CaZrC4 (P2/m)

This crystal was modelled from CaZrC4 (C2/m; itself made from GdC2 by substitution) by rearranging the Ca and Zr atoms into a pattern of space group P-1.

How was it computed?
We optimised the atoms and lattice with plane-wave PBEsol, keeping the symmetry.

Computing times, on virtual CPUs of a shared Intel Xeon (Granite Rapids) server
Method | k-points | One run
PBEsol | 11×7×7 | 77 s on 1 CPU
One run is the wall time to compute the 12-atom cell from scratch, at fixed geometry with those k-points, plus any analysis of its bands, orbitals and charges, which differs between methods.

A machine-learned potential finds that this structure, once disturbed, distorts and gains at least 59 meV per atom. The density of states is a broadened average over interpolated bands, and can be 20% or more from the value at the Fermi level itself. The formation energy's elemental references include diamond-cubic C.

Where are the atoms?
The crystal is monoclinic (P2/m). Its 12-atom cell in extended XYZ format, in Å:
12
Lattice="-3.377 1.6931 0.037 3.5046 5.3306 -0.1672 -0.0596 -1.6468 -6.1652" pbc="T T T"
C -0.215 5.305 -1.985
C -0.289 1.792 -1.912
C 2.065 3.561 -1.311
C -1.365 1.743 -1.217
C -1.997 1.816 -4.984
C 1.433 3.634 -5.079
C 0.283 0.072 -4.31
C 0.357 3.585 -4.383
Ca 0 0 0
Ca 1.722 1.842 -3.166
Zr 0.064 3.512 -0.065
Zr -1.718 0.023 -3.064

What is known of its stability?
The machine-learned potential PET-OMat-S relaxes the crystal into a higher symmetry, or very nearly so. In PBEsol another ordering, of space group P-1, lies 93 meV/atom lower.

What does the calculation predict?
Property | PBEsol
Formation energy (eV/atom) | 0.074
Volume per atom (Å³) | 12.36
Density of states within 0.4 eV of E_F (states/eV per atom) | 0.26

It has no band gap in PBEsol, and the states at the Fermi level are mainly Zr d and C p.